Relaxed structures: MgCd2ZnTe4

In MgCd2ZnTe4, every Zn atom was replaced by Be or Hg. Each began in the structure of MgCd2ZnTe4, and the atoms and the lattice relaxed within its symmetry.

MgCd2HgTe4 (Cm), relaxed in PBE (VASP):
{"group": "Cm", "cell": {"a": 15.482, "b": 4.678, "c": 8.064, "beta": 100.12}, "sites": [["Cd", "2a", 0.0012, 0.5, 0.5021], ["Cd", "2a", 0.4993, 0.5, 0.9988], ["Hg", "2a", 0.2498, 0.5, 0.2496], ["Mg", "2a", 0.2498, 0, 0.748], ["Te", "2a", 0.1872, 0, 0.057], ["Te", "2a", 0.1893, 0.5, 0.5685], ["Te", "2a", 0.4346, 0, 0.8119], ["Te", "2a", 0.4387, 0.5, 0.3139]]}
